Relaxed structures: Pb6S3SeTe2

Films of Pb6S3SeTe2 with (110) faces were cut to different thicknesses. Each has the bulk's composition, and bare surfaces. Indices refer to the conventional cell of the ordered crystal (P2/m). The in-plane lattice was held at the bulk's, and all atoms relaxed.

The (110) surface of Pb6S3SeTe2 (P2/m), 3.8 Å film, relaxed in PBE:
12
Lattice="10.8064 -0.0004 0 -0.0031 8.8241 0 0 0 15.6897" pbc="T T F"
Pb 4.194 4.349 6.378
Te 8.78 4.395 6.723
Pb 3.887 0.084 6.787
S 1.735 4.404 7.133
Pb 0 2.205 7.845
S 5.403 2.205 7.845
Pb -0.002 6.617 7.845
Se 5.402 6.617 7.845
S 9.071 0.006 8.556
Pb 6.919 4.326 8.903
Te 2.026 0.015 8.966
Pb 6.613 0.061 9.312

The (110) surface of Pb6S3SeTe2 (P2/m), 7.6 Å film, relaxed in PBE:
24
Lattice="10.8064 -0.0004 0 -0.0031 8.8241 0 0 0 19.51" pbc="T T F"
Te 8.876 4.44 6.097
S 9.049 0.099 6.516
Pb 3.547 0.084 7.058
Pb 10.481 6.774 7.217
Pb 3.325 4.334 7.266
Pb 10.423 2.195 7.511
S 4.95 2.237 7.935
Se 4.973 6.59 7.875
Pb 7.315 0.06 8.778
Pb 7.221 4.372 8.751
Te 1.679 0.02 9.478
S 1.994 4.384 9.664
S 8.812 2.231 9.846
Te 9.127 6.595 10.032
Pb 3.491 6.555 10.732
Pb 3.585 2.243 10.759
Se 5.833 0.024 11.635
S 5.856 4.377 11.575
Pb 0.383 4.42 11.999
Pb 7.482 2.281 12.244
Pb 0.322 8.665 12.293
Pb 7.259 6.53 12.452
S 1.757 6.516 12.994
Te 1.93 2.175 13.413

The (110) surface of Pb6S3SeTe2 (P2/m), 11.5 Å film, relaxed in PBE:
36
Lattice="10.8064 -0.0004 0 -0.0031 8.8241 0 0 0 23.3303" pbc="T T F"
Te 8.642 4.404 6.306
S 8.87 0.126 6.757
Pb 3.861 0.044 6.891
Pb 3.435 4.39 7.17
Pb 10.346 6.766 7.33
Pb 10.38 2.213 7.679
S 5.117 2.277 7.888
Se 5.23 6.548 7.938
Pb 7.286 0.194 9.043
Pb 7.194 4.28 8.973
Te 1.821 8.805 9.066
S 1.938 4.39 9.372
S 9.107 2.212 10.241
Te 9.028 6.613 10.159
Pb 3.721 2.285 10.485
Pb 3.657 6.514 10.543
Pb 0 4.41 11.665
S 5.403 4.41 11.665
Pb -0.002 8.822 11.665
Se 5.401 8.822 11.665
Pb 7.149 2.306 12.787
Pb 7.085 6.535 12.845
S 1.699 6.608 13.089
Te 1.778 2.206 13.172
S 8.868 4.43 13.958
Te 8.985 0.014 14.264
Pb 3.52 8.626 14.287
Pb 3.612 4.54 14.358
Se 5.576 2.271 15.392
S 5.689 6.542 15.442
Pb 0.426 6.607 15.651
Pb 0.461 2.054 16.001
Pb 7.371 4.429 16.16
Pb 6.945 8.776 16.439
S 1.936 8.694 16.573
Te 2.164 4.416 17.024
